Relaxed structures: CdTe

Shear strain was applied to CdTe between [0001] and [11-20]. The strain is the decrease of the right angle between them, in hundredths of a radian. Only the atoms relaxed in the strained cells.

CdTe (P63mc), relaxed in SCAN+rVV10 (VASP):
{"group": "P6_3mc", "cell": {"a": 4.577, "c": 7.588}, "sites": [["Cd", "2b", "1/3", "2/3", 0.0018], ["Te", "2b", "1/3", "2/3", 0.3725]]}

CdTe (P63mc), +1.5% shear strain between [0001] and [11-20], relaxed in HSE06 (VASP):
{"group": "Cc", "cell": {"a": 4.636, "b": 8.029, "c": 7.598, "beta": 90.86}, "sites": [["Cd", "4a", 0.4987, 0.1667, 0.5001], ["Te", "4a", 0.0013, 0.3334, 0.6256]]}

CdTe (P63mc), +1.5% shear strain between [0001] and [11-20], relaxed in PBEsol (GPAW):
{"group": "Cc", "cell": {"a": 4.569, "b": 7.913, "c": 7.495, "beta": 90.86}, "sites": [["Cd", "4a", 0.4987, 0.1667, 0.5], ["Te", "4a", 0.0013, 0.3334, 0.6257]]}

CdTe (P63mc), +1.5% shear strain between [0001] and [11-20], relaxed in r2SCAN (VASP):
{"group": "Cc", "cell": {"a": 4.632, "b": 8.023, "c": 7.597, "beta": 90.86}, "sites": [["Cd", "4a", 0.4987, 0.1667, 0.5], ["Te", "4a", 0.0013, 0.3334, 0.6257]]}

CdTe (P63mc), +1.5% shear strain between [0001] and [11-20], relaxed in SCAN+rVV10 (VASP):
{"group": "Cc", "cell": {"a": 4.577, "b": 7.927, "c": 7.586, "beta": 90.86}, "sites": [["Cd", "4a", 0.498, 0.1698, 0.4984], ["Te", "4a", 0.002, 0.3359, 0.6273]]}

CdTe (P63mc), +3% shear strain between [0001] and [11-20], relaxed in HSE06 (VASP):
{"group": "Cc", "cell": {"a": 4.636, "b": 8.029, "c": 7.599, "beta": 91.72}, "sites": [["Cd", "4a", 0.4975, 0.1669, 0.5001], ["Te", "4a", 0.0025, 0.3336, 0.6256]]}

CdTe (P63mc), +3% shear strain between [0001] and [11-20], relaxed in PBEsol (GPAW):
{"group": "Cc", "cell": {"a": 4.569, "b": 7.913, "c": 7.495, "beta": 91.72}, "sites": [["Cd", "4a", 0.4974, 0.1669, 0.5], ["Te", "4a", 0.0026, 0.3336, 0.6257]]}

CdTe (P63mc), +3% shear strain between [0001] and [11-20], relaxed in r2SCAN (VASP):
{"group": "Cc", "cell": {"a": 4.632, "b": 8.023, "c": 7.598, "beta": 91.72}, "sites": [["Cd", "4a", 0.4974, 0.1669, 0.5], ["Te", "4a", 0.0026, 0.3336, 0.6257]]}

CdTe (P63mc), +3% shear strain between [0001] and [11-20], relaxed in SCAN+rVV10 (VASP):
{"group": "Cc", "cell": {"a": 4.577, "b": 7.927, "c": 7.586, "beta": 91.72}, "sites": [["Cd", "4a", 0.4973, 0.1751, 0.4983], ["Te", "4a", 0.0027, 0.3404, 0.6274]]}

CdTe (P63mc), +4.5% shear strain between [0001] and [11-20], relaxed in HSE06 (VASP):
{"group": "Cc", "cell": {"a": 4.637, "b": 8.029, "c": 7.6, "beta": 92.58}, "sites": [["Cd", "4a", 0.4962, 0.1671, 0.5001], ["Te", "4a", 0.0038, 0.3338, 0.6256]]}

CdTe (P63mc), +4.5% shear strain between [0001] and [11-20], relaxed in PBEsol (GPAW):
{"group": "Cc", "cell": {"a": 4.57, "b": 7.913, "c": 7.496, "beta": 92.58}, "sites": [["Cd", "4a", 0.4961, 0.1672, 0.5], ["Te", "4a", 0.0039, 0.3339, 0.6257]]}

CdTe (P63mc), +4.5% shear strain between [0001] and [11-20], relaxed in r2SCAN (VASP):
{"group": "Cc", "cell": {"a": 4.633, "b": 8.023, "c": 7.599, "beta": 92.58}, "sites": [["Cd", "4a", 0.4961, 0.1672, 0.5], ["Te", "4a", 0.0039, 0.3339, 0.6257]]}

CdTe (P63mc), +4.5% shear strain between [0001] and [11-20], relaxed in SCAN+rVV10 (VASP):
{"group": "Cc", "cell": {"a": 4.578, "b": 7.927, "c": 7.587, "beta": 92.58}, "sites": [["Cd", "4a", 0.4952, 0.1697, 0.4985], ["Te", "4a", 0.0048, 0.3359, 0.6272]]}
